Relaxed structures: KC

In KC, one C atom in 16 was replaced by B, Si or P. All runs used one cell of 32 atoms, in which the atoms and the lattice relaxed.

KC (I41/acd), relaxed in HSE06:
{"group": "I4_1/acd", "origin": 2, "cell": {"a": 7.623, "c": 14.565}, "sites": [["C", "16f", 0.0582, 0.1918, 0.125], ["K", "16e", 0.1926, 0, 0.75]]}

KC (I41/acd), relaxed in r2SCAN:
{"group": "I4_1/acd", "origin": 2, "cell": {"a": 7.606, "c": 14.545}, "sites": [["C", "16f", 0.0584, 0.1916, 0.125], ["K", "16e", 0.1911, 0, 0.75]]}

KC (I41/acd), relaxed in r2SCAN+D4:
{"group": "I4_1/acd", "origin": 2, "cell": {"a": 7.583, "c": 14.504}, "sites": [["C", "16f", 0.0586, 0.1914, 0.625], ["K", "16e", 0.191, 0, 0.25]]}

B substituting for C in KC (I41/acd), 1 in 16, spin-polarized, relaxed in HSE06:
32
Lattice="-3.8201 3.8201 -7.3144 3.831 -3.831 -7.3258 -7.6398 -7.6398 0" pbc="T T T"
K -5.726 -6.206 -12.788
K -1.912 -1.494 -12.807
C -4.266 -4.283 -10.98
C -3.379 -3.395 -10.98
C 0.435 -0.469 -10.984
C -0.452 0.419 -10.976
K -6.19 -5.742 -9.172
K -2.351 -5.735 -9.161
K -5.271 -1.91 -9.161
K -1.478 -1.928 -9.153
K -5.337 -9.567 -9.131
K -2.353 1.888 -9.138
C -4.255 -7.205 -7.354
C -3.368 -8.091 -7.292
C -0.463 -4.3 -7.323
C -8.06 -4.245 -7.317
C -7.173 -3.358 -7.317
C 0.424 -3.412 -7.323
C -3.389 -0.461 -7.336
C -4.276 0.426 -7.299
K -5.618 -5.212 -5.604
K -5.73 -9.174 -5.515
K -1.899 -6.187 -5.484
K -1.889 -2.339 -5.502
K -5.724 -1.457 -5.474
K -1.926 1.461 -5.497
B -7.156 -7.161 -3.66
C -3.362 -4.255 -3.669
C -4.25 -3.368 -3.651
C -0.49 -0.495 -3.66
K -2.333 -1.894 -1.818
K -5.207 -5.623 -1.716

B substituting for C in KC (I41/acd), 1 in 16, spin-polarized, relaxed in PBEsol:
32
Lattice="-3.7787 3.7787 -7.229 3.7899 -3.7899 -7.2408 -7.555 -7.555 0" pbc="T T T"
K -1.89 -1.464 -12.659
K -5.662 -6.152 -12.641
C -4.227 -4.244 -10.852
C -3.333 -3.35 -10.852
C 0.439 -0.472 -10.856
C -0.455 0.422 -10.849
K -6.135 -5.678 -9.063
K -2.338 -5.675 -9.056
K -5.2 -1.888 -9.055
K -5.261 -9.46 -9.025
K -1.447 -1.907 -9.046
K -2.34 1.869 -9.031
C -4.215 -7.117 -7.267
C -3.322 -8.011 -7.209
C -0.465 -4.261 -7.238
C -7.979 -4.206 -7.232
C 0.428 -3.367 -7.238
C -7.085 -3.312 -7.232
C -3.343 -0.464 -7.247
C -4.237 0.43 -7.217
K -5.665 -9.056 -5.451
K -5.56 -5.145 -5.532
K -1.879 -6.133 -5.42
K -1.865 -2.326 -5.438
K -5.661 -1.427 -5.409
K -1.904 1.433 -5.433
B -7.069 -7.075 -3.617
C -3.314 -4.214 -3.627
C -4.208 -3.32 -3.608
C -0.494 -0.5 -3.617
K -2.32 -1.871 -1.797
K -5.139 -5.566 -1.703

B substituting for C in KC (I41/acd), 1 in 16, spin-polarized, relaxed in r2SCAN:
32
Lattice="-3.8144 3.8144 -7.3043 3.824 -3.824 -7.3144 -7.6179 -7.6179 0" pbc="T T T"
K -5.71 -6.202 -12.771
K -1.911 -1.482 -12.791
C -4.259 -4.274 -10.964
C -3.37 -3.385 -10.964
C 0.431 -0.473 -10.969
C -0.458 0.417 -10.959
K -6.187 -5.725 -9.157
K -5.315 -9.536 -9.115
K -2.354 -5.724 -9.15
K -5.251 -1.9 -9.15
K -1.467 -1.925 -9.137
K -2.359 1.883 -9.123
C -3.357 -8.074 -7.279
C -4.245 -7.186 -7.345
C -0.465 -4.294 -7.312
C -8.043 -4.233 -7.307
C 0.424 -3.405 -7.312
C -7.153 -3.344 -7.307
C -3.381 -0.461 -7.319
C -4.271 0.428 -7.295
K -5.599 -5.186 -5.597
K -5.708 -9.144 -5.509
K -1.895 -6.183 -5.474
K -1.876 -2.336 -5.489
K -5.71 -1.441 -5.464
K -1.927 1.451 -5.491
B -7.122 -7.127 -3.655
C -3.347 -4.241 -3.665
C -0.48 -0.485 -3.655
C -4.236 -3.352 -3.645
K -2.331 -1.88 -1.82
K -5.181 -5.603 -1.712

B substituting for C in KC (I41/acd), 1 in 16, spin-polarized, relaxed in r2SCAN+D4:
32
Lattice="-3.8032 3.8032 -7.284 3.8119 -3.8119 -7.2933 -7.5935 -7.5935 0" pbc="T T T"
K -1.906 -1.476 -12.756
K -5.693 -6.183 -12.735
C -4.248 -4.261 -10.933
C -3.359 -3.372 -10.933
C 0.43 -0.472 -10.938
C -0.459 0.417 -10.928
K -5.297 -9.506 -9.089
K -6.17 -5.706 -9.131
K -2.348 -5.706 -9.124
K -5.234 -1.893 -9.124
K -1.462 -1.919 -9.11
K -2.353 1.878 -9.097
C -3.346 -8.051 -7.257
C -4.234 -7.163 -7.325
C -0.466 -4.282 -7.291
C -8.019 -4.22 -7.286
C 0.423 -3.393 -7.291
C -7.13 -3.331 -7.286
C -3.37 -0.46 -7.296
C -4.259 0.429 -7.276
K -5.581 -5.168 -5.581
K -5.689 -9.113 -5.493
K -1.89 -6.165 -5.458
K -1.869 -2.329 -5.473
K -1.921 1.446 -5.476
K -5.692 -1.435 -5.448
C -3.335 -4.228 -3.654
B -7.095 -7.099 -3.644
C -4.224 -3.339 -3.635
C -0.477 -0.482 -3.644
K -2.325 -1.873 -1.816
K -5.164 -5.585 -1.707

Si substituting for C in KC (I41/acd), 1 in 16, relaxed in HSE06:
32
Lattice="-3.8365 3.8365 -7.3496 3.872 -3.872 -7.3871 -7.7407 -7.7407 0" pbc="T T T"
K -1.958 -1.574 -12.887
K -5.744 -6.347 -12.845
C -4.313 -4.366 -11.053
C -3.425 -3.479 -11.053
C 0.42 -0.518 -11.102
C -0.465 0.367 -11.003
K -6.294 -5.798 -9.26
K -2.381 -5.811 -9.243
K -5.319 -1.959 -9.234
K -1.52 -2.011 -9.218
K -5.527 -9.595 -9.145
K -2.348 1.788 -9.144
C -4.291 -7.307 -7.493
C -0.478 -4.368 -7.378
C -8.128 -4.309 -7.359
C 0.409 -3.48 -7.378
C -7.24 -3.421 -7.359
C -3.449 -0.513 -7.423
C -3.418 -8.181 -7.263
C -4.332 0.37 -7.295
K -5.499 -5.177 -5.768
K -5.705 -9.417 -5.61
K -2.03 1.471 -5.574
K -1.921 -6.271 -5.512
K -1.915 -2.389 -5.533
K -5.778 -1.501 -5.484
Si -7.129 -7.147 -3.684
C -3.385 -4.29 -3.707
C -4.272 -3.403 -3.661
C -0.576 -0.594 -3.684
K -2.371 -1.933 -1.836
K -5.159 -5.517 -1.601

Si substituting for C in KC (I41/acd), 1 in 16, relaxed in PBEsol:
32
Lattice="-3.7903 3.7903 -7.2579 3.8322 -3.8322 -7.302 -7.6509 -7.6509 0" pbc="T T T"
K -5.675 -6.303 -12.691
K -1.93 -1.551 -12.733
C 0.423 -0.531 -10.974
C -4.271 -4.334 -10.92
C -3.377 -3.44 -10.92
C -0.469 0.36 -10.866
K -2.365 -5.754 -9.136
K -6.24 -5.738 -9.149
K -1.488 -1.993 -9.107
K -5.241 -1.942 -9.123
K -5.443 -9.493 -9.04
K -2.337 1.769 -9.034
C -4.251 -7.224 -7.401
C -8.042 -4.273 -7.269
C -0.48 -4.333 -7.291
C -7.147 -3.378 -7.269
C 0.414 -3.439 -7.291
C -3.4 -0.521 -7.326
C -3.37 -8.104 -7.181
C -4.29 0.37 -7.212
K -5.417 -5.096 -5.708
K -5.64 -9.296 -5.542
K -1.883 -2.374 -5.466
K -2 1.432 -5.504
K -1.901 -6.219 -5.446
K -5.712 -1.472 -5.415
C -3.329 -4.244 -3.665
Si -7.016 -7.037 -3.64
C -4.223 -3.35 -3.615
C -0.562 -0.583 -3.64
K -2.353 -1.904 -1.814
K -5.076 -5.438 -1.572

Si substituting for C in KC (I41/acd), 1 in 16, relaxed in r2SCAN:
32
Lattice="-3.8279 3.8279 -7.3372 3.862 -3.862 -7.3731 -7.7188 -7.7188 0" pbc="T T T"
K -1.959 -1.561 -12.864
K -5.733 -6.35 -12.821
C 0.411 -0.527 -11.084
C -4.31 -4.361 -11.033
C -3.42 -3.471 -11.033
C -0.476 0.36 -10.982
K -6.299 -5.784 -9.244
K -2.387 -5.804 -9.232
K -5.298 -1.954 -9.22
K -1.51 -2.01 -9.201
K -5.505 -9.568 -9.125
K -2.358 1.788 -9.125
C -4.286 -7.291 -7.48
C -0.487 -4.366 -7.364
C 0.403 -3.476 -7.364
C -3.441 -0.517 -7.399
C -8.111 -4.3 -7.346
C -7.221 -3.41 -7.346
C -4.328 0.37 -7.294
C -3.412 -8.165 -7.248
K -5.461 -5.138 -5.771
K -5.689 -9.384 -5.603
K -2.023 1.453 -5.568
K -1.925 -6.266 -5.496
K -1.902 -2.386 -5.523
K -5.765 -1.487 -5.472
Si -7.085 -7.102 -3.678
C -3.362 -4.268 -3.698
C -4.251 -3.379 -3.658
C -0.558 -0.575 -3.678
K -2.369 -1.919 -1.832
K -5.121 -5.478 -1.584

Si substituting for C in KC (I41/acd), 1 in 16, relaxed in r2SCAN+D4:
32
Lattice="-3.8147 3.8147 -7.3149 3.8503 -3.8503 -7.3525 -7.6937 -7.6937 0" pbc="T T T"
K -5.714 -6.335 -12.783
K -1.952 -1.559 -12.827
C 0.408 -0.53 -11.058
C -4.298 -4.351 -11.001
C -3.408 -3.462 -11.001
C -0.477 0.355 -10.943
K -6.282 -5.767 -9.218
K -2.38 -5.788 -9.207
K -1.506 -2.006 -9.174
K -5.28 -1.95 -9.194
K -5.487 -9.54 -9.101
K -2.351 1.784 -9.095
C -4.275 -7.269 -7.461
C -3.429 -0.519 -7.375
C -0.488 -4.356 -7.343
C -8.086 -4.289 -7.324
C 0.402 -3.466 -7.343
C -7.196 -3.399 -7.324
C -4.316 0.367 -7.274
C -3.401 -8.143 -7.226
K -5.434 -5.118 -5.76
K -5.671 -9.355 -5.586
K -2.013 1.445 -5.553
K -1.92 -6.248 -5.479
K -1.893 -2.378 -5.507
K -5.746 -1.483 -5.455
Si -7.052 -7.07 -3.667
C -3.346 -4.253 -3.688
C -0.55 -0.567 -3.667
C -4.235 -3.364 -3.646
K -2.36 -1.91 -1.827
K -5.1 -5.452 -1.574

P substituting for C in KC (I41/acd), 1 in 16, spin-polarized, relaxed in HSE06:
32
Lattice="-3.8336 3.8336 -7.3135 3.8623 -3.8623 -7.3436 -7.6951 -7.6951 0" pbc="T T T"
K -5.709 -6.291 -12.783
K -1.935 -1.542 -12.821
C -4.285 -4.328 -10.993
C -3.397 -3.44 -10.993
C 0.424 -0.503 -11.039
C -0.46 0.381 -10.947
K -6.248 -5.751 -9.203
K -2.37 -5.797 -9.188
K -1.499 -1.978 -9.164
K -5.293 -1.928 -9.178
K -5.447 -9.538 -9.136
K -2.327 1.839 -9.135
C -4.276 -7.27 -7.407
C -3.394 -8.153 -7.265
C -8.095 -4.275 -7.321
C -0.457 -4.334 -7.336
C -7.207 -3.387 -7.321
C 0.43 -3.446 -7.336
C -3.408 -0.476 -7.349
C -4.295 0.411 -7.293
K -5.57 -5.198 -5.661
K -5.662 -9.323 -5.536
K -1.921 -6.247 -5.484
K -1.925 -2.4 -5.505
K -5.747 -1.474 -5.464
K -1.981 1.492 -5.507
P -7.115 -7.129 -3.664
C -3.381 -4.283 -3.681
C -0.581 -0.595 -3.664
C -4.268 -3.395 -3.648
K -2.385 -1.939 -1.824
K -5.184 -5.584 -1.667

P substituting for C in KC (I41/acd), 1 in 16, spin-polarized, relaxed in PBEsol:
32
Lattice="-3.7905 3.7905 -7.2263 3.821 -3.821 -7.2583 -7.6051 -7.6051 0" pbc="T T T"
K -1.917 -1.515 -12.669
K -5.643 -6.239 -12.629
C -4.245 -4.29 -10.863
C -3.351 -3.396 -10.863
C 0.426 -0.512 -10.903
C -0.466 0.38 -10.824
K -6.193 -5.689 -9.097
K -2.358 -5.739 -9.084
K -1.469 -1.963 -9.058
K -5.218 -1.906 -9.072
K -5.37 -9.434 -9.027
K -2.312 1.811 -9.027
C -4.238 -7.185 -7.315
C -0.463 -4.299 -7.25
C 0.432 -3.405 -7.25
C -3.36 -0.479 -7.258
C -3.349 -8.075 -7.185
C -8.013 -4.238 -7.234
C -7.118 -3.343 -7.234
C -4.254 0.415 -7.211
K -5.491 -5.115 -5.604
K -5.597 -9.206 -5.474
K -1.903 -6.194 -5.417
K -1.891 -2.379 -5.437
K -5.681 -1.443 -5.396
K -1.965 1.464 -5.442
P -7.006 -7.021 -3.621
C -3.327 -4.236 -3.638
C -4.221 -3.342 -3.604
C -0.566 -0.581 -3.621
K -2.364 -1.906 -1.805
K -5.099 -5.506 -1.638

P substituting for C in KC (I41/acd), 1 in 16, spin-polarized, relaxed in r2SCAN:
32
Lattice="-3.8249 3.8249 -7.3025 3.8531 -3.8531 -7.332 -7.6732 -7.6732 0" pbc="T T T"
K -5.696 -6.291 -12.761
K -1.937 -1.531 -12.801
C -4.279 -4.322 -10.976
C -3.39 -3.432 -10.976
C 0.417 -0.512 -11.021
C -0.469 0.375 -10.931
K -2.376 -5.791 -9.179
K -6.249 -5.738 -9.191
K -1.488 -1.979 -9.151
K -5.27 -1.922 -9.167
K -5.426 -9.515 -9.119
K -2.33 1.833 -9.118
C -4.272 -7.256 -7.395
C -3.388 -8.14 -7.254
C -8.077 -4.266 -7.31
C -0.465 -4.332 -7.325
C -7.187 -3.376 -7.31
C 0.425 -3.442 -7.325
C -3.397 -0.476 -7.332
C -4.286 0.413 -7.288
K -5.538 -5.165 -5.661
K -5.648 -9.293 -5.53
K -1.924 -6.243 -5.471
K -1.91 -2.395 -5.496
K -5.732 -1.459 -5.453
K -1.977 1.481 -5.502
P -7.074 -7.088 -3.659
C -3.36 -4.263 -3.673
C -0.564 -0.578 -3.659
C -4.249 -3.374 -3.644
K -2.381 -1.924 -1.821
K -5.151 -5.552 -1.656

P substituting for C in KC (I41/acd), 1 in 16, spin-polarized, relaxed in r2SCAN+D4:
32
Lattice="-3.8121 3.8121 -7.2806 3.8407 -3.8407 -7.3106 -7.6485 -7.6485 0" pbc="T T T"
K -1.931 -1.526 -12.763
K -5.679 -6.275 -12.722
C 0.416 -0.513 -10.99
C -4.267 -4.31 -10.943
C -3.378 -3.421 -10.943
C -0.47 0.373 -10.896
K -2.37 -5.774 -9.152
K -6.232 -5.722 -9.164
K -5.409 -9.487 -9.093
K -1.484 -1.974 -9.124
K -5.252 -1.916 -9.14
K -2.324 1.829 -9.089
C -4.262 -7.233 -7.376
C -8.052 -4.254 -7.288
C -0.466 -4.321 -7.303
C -7.163 -3.365 -7.288
C 0.423 -3.432 -7.303
C -3.385 -0.476 -7.309
C -4.274 0.413 -7.268
C -3.378 -8.117 -7.231
K -5.515 -5.146 -5.648
K -5.632 -9.264 -5.513
K -1.919 -6.225 -5.454
K -1.901 -2.386 -5.48
K -1.969 1.474 -5.487
K -5.714 -1.454 -5.436
C -3.346 -4.249 -3.663
P -7.043 -7.057 -3.648
C -4.235 -3.36 -3.633
C -0.558 -0.572 -3.648
K -2.372 -1.915 -1.816
K -5.131 -5.529 -1.647
